Relaxed structures: Au3Ag3Sn2

A uniaxial stress strained Au3Ag3Sn2 along [010]. Positive strain is tensile. Indices refer to the conventional cell of the ordered crystal (Pmm2). On the hexagonal axes of the simpler crystal in which Ag and Au aren't told apart, [010] is of the type <0001>. The atoms and the rest of the lattice relaxed, so that the only stress is the imposed one.

Au3Ag3Sn2 (Pmm2), relaxed in PBEsol (GPAW):
{"group": "Pmm2", "cell": {"a": 3.028, "b": 9.398, "c": 5.309}, "sites": [["Ag", "1d", 0.5, 0.5, 0.4991], ["Ag", "2h", 0.5, 0.2639, 0.8314], ["Au", "1b", 0, 0.5, 0.0045], ["Au", "2g", 0, 0.2581, 0.3333], ["Sn", "1a", 0, 0, 0.0007], ["Sn", "1c", 0.5, 0, 0.4997]]}

Au3Ag3Sn2 (Pmm2), -1.6% uniaxial strain along [010], relaxed in PBEsol (GPAW):
{"group": "Pmm2", "cell": {"a": 3.049, "b": 9.247, "c": 5.342}, "sites": [["Ag", "1d", 0.5, 0.5, 0.498], ["Ag", "2h", 0.5, 0.2632, 0.8312], ["Au", "1b", 0, 0.5, 0.0049], ["Au", "2g", 0, 0.2569, 0.3337], ["Sn", "1a", 0, 0, 0.0005], ["Sn", "1c", 0.5, 0, 0.5001]]}

Au3Ag3Sn2 (Pmm2), -0.8% uniaxial strain along [010], relaxed in PBEsol (GPAW):
{"group": "Pmm2", "cell": {"a": 3.039, "b": 9.323, "c": 5.323}, "sites": [["Ag", "1d", 0.5, 0.5, 0.4984], ["Ag", "2h", 0.5, 0.2635, 0.8314], ["Au", "1b", 0, 0.5, 0.0045], ["Au", "2g", 0, 0.2575, 0.3335], ["Sn", "1a", 0, 0, 0.0007], ["Sn", "1c", 0.5, 0, 0.4999]]}

Au3Ag3Sn2 (Pmm2), +0.8% uniaxial strain along [010], relaxed in PBEsol (GPAW):
{"group": "Pmm2", "cell": {"a": 3.02, "b": 9.473, "c": 5.291}, "sites": [["Ag", "1d", 0.5, 0.5, 0.4995], ["Ag", "2h", 0.5, 0.2644, 0.8315], ["Au", "1b", 0, 0.5, 0.0043], ["Au", "2g", 0, 0.2587, 0.3332], ["Sn", "1a", 0, 0, 0.0007], ["Sn", "1c", 0.5, 0, 0.4994]]}

Au3Ag3Sn2 (Pmm2), +1.6% uniaxial strain along [010], relaxed in PBEsol (GPAW):
{"group": "Pmm2", "cell": {"a": 3.013, "b": 9.548, "c": 5.277}, "sites": [["Ag", "1d", 0.5, 0.5, 0.4998], ["Ag", "2h", 0.5, 0.2648, 0.8315], ["Au", "1b", 0, 0.5, 0.004], ["Au", "2g", 0, 0.2592, 0.333], ["Sn", "1a", 0, 0, 0.001], ["Sn", "1c", 0.5, 0, 0.4995]]}

Au3Ag3Sn2 (Pmm2), +1.6% uniaxial strain along [010], other dimensions held, relaxed in PBEsol (GPAW):
{"group": "Pmm2", "cell": {"a": 3.028, "b": 9.548, "c": 5.308}, "sites": [["Ag", "1d", 0.5, 0.5, 0.4991], ["Ag", "2h", 0.5, 0.2654, 0.8314], ["Au", "1b", 0, 0.5, 0.0048], ["Au", "2g", 0, 0.2592, 0.3331], ["Sn", "1a", 0, 0, 0.001], ["Sn", "1c", 0.5, 0, 0.4994]]}
